Relaxed structures: Ti9In3O2

One point defect at a time was put into Ti9In3O2: O vacancy; In-on-Ti antisite (13-fold site). The perfect cell has 28 atoms. Its lattice was held, and the atoms relaxed.

A neutral O vacancy in Ti9In3O2 (P-3m1), 28-atom cell, relaxed in r2SCAN:
27
Lattice="5.8832 0 0 -2.9416 5.095 0 0 0 14.5146" pbc="T T T"
In 0 0 0.008
Ti -1.419 2.578 0.029
Ti 1.419 2.578 0.029
Ti 0 5.035 0.029
Ti 0 1.715 2.417
In 2.942 1.698 2.407
Ti -1.456 4.237 2.417
Ti 1.456 4.237 2.417
Ti 1.413 0.816 4.792
Ti 4.47 0.816 4.792
In 0 3.397 4.82
Ti 2.942 3.463 4.792
O 2.942 1.698 6.013
In 0 0 7.261
Ti 2.942 0.001 7.252
Ti 1.472 2.547 7.252
Ti 4.411 2.547 7.252
O 0 3.397 8.487
Ti 0 1.634 9.738
In 2.942 1.698 9.694
Ti -1.527 4.278 9.738
Ti 1.527 4.278 9.738
Ti 1.418 0.819 12.054
Ti 4.465 0.819 12.054
In 0 3.397 12.102
Ti 2.942 3.457 12.054
O 2.942 1.698 13.312

A neutral O vacancy in Ti9In3O2 (P-3m1), 28-atom cell, relaxed in PBEsol:
27
Lattice="5.8398 0 0 -2.9199 5.0574 0 0 0 14.357" pbc="T T T"
In 0 0 0.004
Ti -1.417 2.554 0.03
Ti 1.417 2.554 0.03
Ti 0 5.007 0.03
Ti 0 1.702 2.395
In 2.92 1.686 2.378
Ti -1.446 4.207 2.395
Ti 1.446 4.207 2.395
Ti 1.415 0.817 4.735
Ti 4.425 0.817 4.735
Ti 2.92 3.423 4.735
In 0 3.372 4.78
O 2.92 1.686 5.95
In 0 0 7.174
Ti 2.92 0.002 7.175
Ti 1.462 2.527 7.175
Ti 4.378 2.527 7.175
O 0 3.372 8.393
Ti 0 1.628 9.622
In 2.92 1.686 9.588
Ti -1.51 4.243 9.622
Ti 1.51 4.243 9.622
Ti 1.415 0.817 11.93
Ti 4.425 0.817 11.93
Ti 2.92 3.424 11.93
In 0 3.372 11.972
O 2.92 1.686 13.17

A neutral In-on-Ti antisite (13-fold site) in Ti9In3O2 (P-3m1), 28-atom cell, relaxed in r2SCAN:
28
Lattice="5.8832 0 0 -2.9416 5.095 0 0 0 14.5146" pbc="T T T"
Ti -1.426 2.555 0.073
Ti 0.016 5.052 0.073
O 0.341 3.2 0.964
In 2.903 1.72 2.438
Ti -0.105 1.785 2.461
Ti 1.343 4.293 2.461
In -1.655 4.352 2.53
Ti 1.315 0.945 4.859
Ti 4.388 0.863 4.87
In -0.097 3.452 4.868
Ti 2.781 3.484 4.859
O 2.907 1.718 6.073
Ti 2.882 0.017 7.294
In 5.845 0.022 7.277
Ti 1.427 2.573 7.268
Ti 4.368 2.591 7.294
O -0.016 3.406 8.511
Ti 0.019 1.633 9.709
In 2.956 1.69 9.69
Ti 1.537 4.262 9.709
Ti -1.529 4.279 9.751
Ti 1.482 0.81 12.045
Ti 4.57 0.758 11.979
Ti 2.981 3.407 12.045
In 0.044 3.371 12.068
O 3.147 1.58 13.239
Ti 1.644 2.448 14.321
In -2.887 5.063 14.476

A neutral In-on-Ti antisite (13-fold site) in Ti9In3O2 (P-3m1), 28-atom cell, relaxed in PBEsol:
28
Lattice="5.8398 0 0 -2.9199 5.0574 0 0 0 14.357" pbc="T T T"
Ti -1.403 2.524 0.048
Ti 0.032 5.011 0.048
O 0.305 3.195 0.973
In 2.891 1.703 2.407
Ti -0.084 1.764 2.421
Ti 1.351 4.248 2.421
In -1.637 4.316 2.506
Ti 1.316 0.931 4.812
Ti 4.356 0.857 4.832
In -0.087 3.422 4.82
Ti 2.771 3.452 4.812
O 2.871 1.714 6.007
Ti 2.864 0.022 7.21
In 5.799 0.023 7.201
Ti 1.415 2.555 7.207
Ti 4.333 2.566 7.21
O -0.031 3.39 8.416
Ti 0.016 1.633 9.599
In 2.932 1.679 9.584
Ti -1.52 4.249 9.642
Ti 1.513 4.227 9.599
Ti 1.476 0.801 11.92
Ti 4.53 0.756 11.854
In 0.044 3.346 11.939
Ti 2.964 3.378 11.92
O 3.108 1.577 13.091
Ti 1.624 2.434 14.178
In -2.871 5.029 14.321
